Relaxed structures: InP

Hydrostatic pressure was applied to InP. The atoms and the lattice relaxed at each pressure.

InP (I4/m), relaxed in SOGGA (VASP):
{"group": "I4/m", "cell": {"a": 10.156, "c": 3.203}, "sites": [["In", "8h", 0.1096, 0.6564, 0.5], ["P", "8h", 0.1087, 0.1122, 0]]}

InP (I4/m), at 0.5 GPa, relaxed in PBEsol (our DFT code):
{"group": "I4/m", "cell": {"a": 10.186, "c": 3.238}, "sites": [["In", "8h", 0.111, 0.6548, 0.5], ["P", "8h", 0.1095, 0.8887, 0]]}

InP (I4/m), at 0.5 GPa, relaxed in SOGGA (VASP):
{"group": "I4/m", "cell": {"a": 10.13, "c": 3.191}, "sites": [["In", "8h", 0.1102, 0.6558, 0.5], ["P", "8h", 0.1093, 0.112, 0]]}

InP (I4/m), at 1 GPa, relaxed in PBEsol (our DFT code):
{"group": "I4/m", "cell": {"a": 10.16, "c": 3.224}, "sites": [["In", "8h", 0.111, 0.6547, 0.5], ["P", "8h", 0.11, 0.8888, 0]]}

InP (I4/m), at 1 GPa, relaxed in SOGGA (VASP):
{"group": "I4/m", "cell": {"a": 10.107, "c": 3.179}, "sites": [["In", "8h", 0.1101, 0.6557, 0.5], ["P", "8h", 0.1092, 0.1125, 0]]}

InP (I4/m), at 2 GPa, relaxed in PBEsol (our DFT code):
{"group": "I4/m", "cell": {"a": 10.111, "c": 3.198}, "sites": [["In", "8h", 0.1111, 0.6545, 0.5], ["P", "8h", 0.111, 0.889, 0]]}

InP (I4/m), at 2 GPa, relaxed in SOGGA (VASP):
{"group": "I4/m", "cell": {"a": 10.063, "c": 3.154}, "sites": [["In", "8h", 0.1093, 0.6565, 0.5], ["P", "8h", 0.1079, 0.1144, 0]]}
